Crystal record: ZrTeS2 (Pm)

This crystal was derived from ZrS3 (P21/m) by replacing 33.3% of the S by Te in an ordered pattern.

Method
VASP relaxed the cell in r2SCAN+D3(BJ), with PBE PAW potentials (S, Zr_sv, Te), a 450 eV cutoff, Gaussian smearing of 0.1 eV. That geometry also served for the hybrid HSE06+D3(BJ) (VASP).

Computing times, on virtual CPUs of a shared Intel Xeon server
Method | k-points | One run
r2SCAN+D3(BJ) (VASP) | 8×10×4 | not given
r2SCAN+D3(BJ) (GPAW) | 8×10×4 | 7.5 min on 8 CPUs
LAK (VASP) | 8×10×4 | not given
rMS-RPBEl (VASP) | 8×10×4 | not given
MN12-SX (VASP) | 4×6×3 | not given
HSE06+D3(BJ) (VASP) | 8×10×4 | not given
One run is the wall time to compute the 8-atom cell from scratch, at fixed geometry with those k-points, plus any analysis of its bands, orbitals and charges, which differs between methods. HSE06+D3(BJ) (VASP) takes its exact exchange from every second k-point along each axis.

The formation energy's elemental references include the S8 molecule. HSE06+D3(BJ) tends to make a metal's bands too wide and its moments too large, so a GGA is often nearer to measurement. The density of states is a broadened average over interpolated bands, and can be 20% or more from the value at the Fermi level itself.

Structure
data_ZrTeS2
_symmetry_space_group_name_H-M 'Pm'
_symmetry_Int_Tables_number 6
_cell_length_a 5.422
_cell_length_b 3.703
_cell_length_c 9.478
_cell_angle_alpha 90
_cell_angle_beta 98.87
_cell_angle_gamma 90
loop_
_atom_site_label
_atom_site_fract_x
_atom_site_fract_y
_atom_site_fract_z
S1 0.0249 0.5 0.8288
S2 0.9374 0 0.1823
S3 0.6452 0.5 0.8314
Te1 0.4151 0 0.1427
S4 0.731 0.5 0.4577
Te2 0.2617 0 0.5645
Zr1 0.1963 0.5 0.3275
Zr2 0.7885 0 0.6652

Stability
Its r2SCAN+D3(BJ) energy of mixing from ZrS3 and ZrTe3 in the P21/m structure is +91 meV/atom.

Properties
Formation energy (eV/atom): r2SCAN+D3(BJ) gives −1.203
Volume per atom (Å³): r2SCAN+D3(BJ) gives 23.50
Density of states within 0.4 eV of E_F (states/eV per atom): r2SCAN+D3(BJ) gives 0.14, HSE06+D3(BJ) gives 0.10

It has no band gap in r2SCAN+D3(BJ), and the states at the Fermi level are mainly Te p and S p. It has none in HSE06+D3(BJ) either.